Crystal record: TaHfCo3Ga (P-6m2)

This crystal was built from TaNbCo3Ga (P-6m2; itself made from Nb2Co3Ga by substitution) by replacing Nb by Hf.

We optimised the atoms and lattice with plane-wave PBE in GPAW, keeping the symmetry. We then ran r2SCAN (VASP) on the result. For comparison we relaxed it with the machine-learned potential MACE-MPA-0 and AM05 (VASP).

Computing times, on virtual CPUs of a shared server
Method | k-points | One run
PBE (GPAW) | 7×7×4 | 78 s on 6 CPUs
AM05 (VASP) | 7×7×4 | not given
r2SCAN (VASP) | 7×7×4 | not given
MACE-MPA-0 | n/a | under 1 s on 1 CPU
One run is the wall time to compute the 12-atom cell from scratch, at fixed geometry with those k-points, plus any analysis of its bands, orbitals and charges, which differs between methods.

The density of states is a broadened average over interpolated bands, and can be 20% or more from the value at the Fermi level itself. The properties listed below are for a state with no moment on Co.

The crystal is hexagonal (P-6m2). Its primitive cell in fractional coordinates:
a, b, c = 4.972, 4.972, 7.724 Å; α, β, γ = 90°, 90°, 120°
Co 0.1728 0.3457 0
Co 0.6543 0.8272 0
Co 0.1728 0.8272 0
Co 0.8283 0.6566 0.5
Co 0.3434 0.1717 0.5
Co 0.8283 0.1717 0.5
Ga 0 0 0.2494
Ga 0 0 0.7506
Hf 0.6667 0.3333 0.1905
Hf 0.6667 0.3333 0.8095
Ta 0.3333 0.6667 0.3139
Ta 0.3333 0.6667 0.6861

Property | Method and value
Formation energy (eV/atom) | PBE gives −0.346, MACE-MPA-0 gives −0.354, AM05 gives −0.414
Volume per atom (Å³) | PBE gives 13.78, MACE-MPA-0 gives 13.59, AM05 gives 13.11
Bulk modulus (GPa) | MACE-MPA-0 gives 183
Density of states within 0.4 eV of E_F (states/eV per atom) | PBE gives 1.20, r2SCAN gives 1.08, AM05 gives 1.12

It has no band gap in PBE.

At 0 K, MACE-MPA-0 finds no imaginary vibration in a supercell of 48 atoms.